Relaxed structures: Ti4VN5

Films of Ti4VN5 with (001) faces were cut to different thicknesses. Each has the bulk's composition, and bare surfaces. Indices refer to the conventional cell of the ordered crystal (Immm). On the cubic axes of the simpler crystal in which Ti and V aren't told apart, (001) is of the type {110}. The in-plane lattice was held at the bulk's, and all atoms relaxed.

The (001) surface of Ti4VN5 (Immm), 7.4 Å film, relaxed in r2SCAN (VASP):
10
Lattice="4.2163 0 0 0 2.9799 0 0 0 18.8994" pbc="T T F"
N 0 1.49 6.531
Ti 2.108 1.49 6.673
Ti 0 0 7.882
N 2.108 0 7.96
N 0 1.49 9.45
V 2.108 1.49 9.45
N 2.108 0 10.939
Ti 0 0 11.017
Ti 2.108 1.49 12.226
N 0 1.49 12.368

The (001) surface of Ti4VN5 (Immm), 7.4 Å film, relaxed in PBEsol (Quantum ESPRESSO):
10
Lattice="4.1811 0 0 0 2.9548 0 0 0 18.8994" pbc="T T F"
N 0 1.477 6.541
Ti 2.091 1.477 6.699
Ti 0 0 7.897
N 2.091 0 7.983
N 0 1.477 9.45
V 2.091 1.477 9.45
N 2.091 0 10.916
Ti 0 0 11.002
Ti 2.091 1.477 12.2
N 0 1.477 12.358

The (001) surface of Ti4VN5 (Immm), 14.8 Å film, relaxed in r2SCAN (VASP):
20
Lattice="4.2163 0 0 0 2.9799 0 0 0 26.2831" pbc="T T F"
N 0 1.49 6.492
Ti 2.108 1.49 6.626
Ti 0 0 7.887
N 2.108 0 7.9
N 0 1.49 9.427
V 2.108 1.49 9.361
Ti 0 0 10.901
N 2.108 0 10.86
N 0 1.49 12.385
Ti 2.108 1.49 12.424
Ti 0 0 13.859
N 2.108 0 13.898
N 0 1.49 15.423
Ti 2.108 1.49 15.382
V 0 0 16.922
N 2.108 0 16.856
N 0 1.49 18.383
Ti 2.108 1.49 18.396
Ti 0 0 19.657
N 2.108 0 19.791

The (001) surface of Ti4VN5 (Immm), 14.8 Å film, relaxed in PBEsol (Quantum ESPRESSO):
20
Lattice="4.1811 0 0 0 2.9548 0 0 0 26.2831" pbc="T T F"
N 0 1.477 6.545
Ti 2.091 1.477 6.694
Ti 0 0 7.947
N 2.091 0 7.969
V 2.091 1.477 9.413
N 0 1.477 9.466
Ti 0 0 10.933
N 2.091 0 10.88
N 0 1.477 12.397
Ti 2.091 1.477 12.43
Ti 0 0 13.853
N 2.091 0 13.886
N 0 1.477 15.404
Ti 2.091 1.477 15.351
N 2.091 0 16.817
V 0 0 16.87
N 0 1.477 18.314
Ti 2.091 1.477 18.336
Ti 0 0 19.589
N 2.091 0 19.738

The (001) surface of Ti4VN5 (Immm), 22.2 Å film, relaxed in r2SCAN (VASP):
30
Lattice="4.2163 0 0 0 2.9799 0 0 0 33.6669" pbc="T T F"
N 0 1.49 6.477
Ti 2.108 1.49 6.616
Ti 0 0 7.872
N 2.108 0 7.891
N 0 1.49 9.41
V 2.108 1.49 9.35
N 2.108 0 10.837
Ti 0 0 10.877
N 0 1.49 12.364
Ti 2.108 1.49 12.38
Ti 0 0 13.847
N 2.108 0 13.863
N 0 1.49 15.353
Ti 2.108 1.49 15.374
V 0 0 16.833
N 2.108 0 16.833
N 0 1.49 18.314
Ti 2.108 1.49 18.293
Ti 0 0 19.819
N 2.108 0 19.803
N 0 1.49 21.303
Ti 2.108 1.49 21.287
Ti 0 0 22.79
N 2.108 0 22.829
N 0 1.49 24.257
V 2.108 1.49 24.317
Ti 0 0 25.794
N 2.108 0 25.776
Ti 2.108 1.49 27.051
N 0 1.49 27.19

The (001) surface of Ti4VN5 (Immm), 22.2 Å film, relaxed in PBEsol (Quantum ESPRESSO):
30
Lattice="4.1811 0 0 0 2.9548 0 0 0 33.6669" pbc="T T F"
N 0 1.477 6.54
Ti 2.091 1.477 6.693
Ti 0 0 7.947
N 2.091 0 7.969
V 2.091 1.477 9.413
N 0 1.477 9.466
Ti 0 0 10.93
N 2.091 0 10.876
N 0 1.477 12.403
Ti 2.091 1.477 12.416
Ti 0 0 13.872
N 2.091 0 13.888
N 0 1.477 15.374
Ti 2.091 1.477 15.381
V 0 0 16.833
N 2.091 0 16.833
N 0 1.477 18.293
Ti 2.091 1.477 18.286
Ti 0 0 19.794
N 2.091 0 19.779
N 0 1.477 21.264
Ti 2.091 1.477 21.251
Ti 0 0 22.737
N 2.091 0 22.791
N 0 1.477 24.201
V 2.091 1.477 24.254
Ti 0 0 25.72
N 2.091 0 25.698
Ti 2.091 1.477 26.974
N 0 1.477 27.127
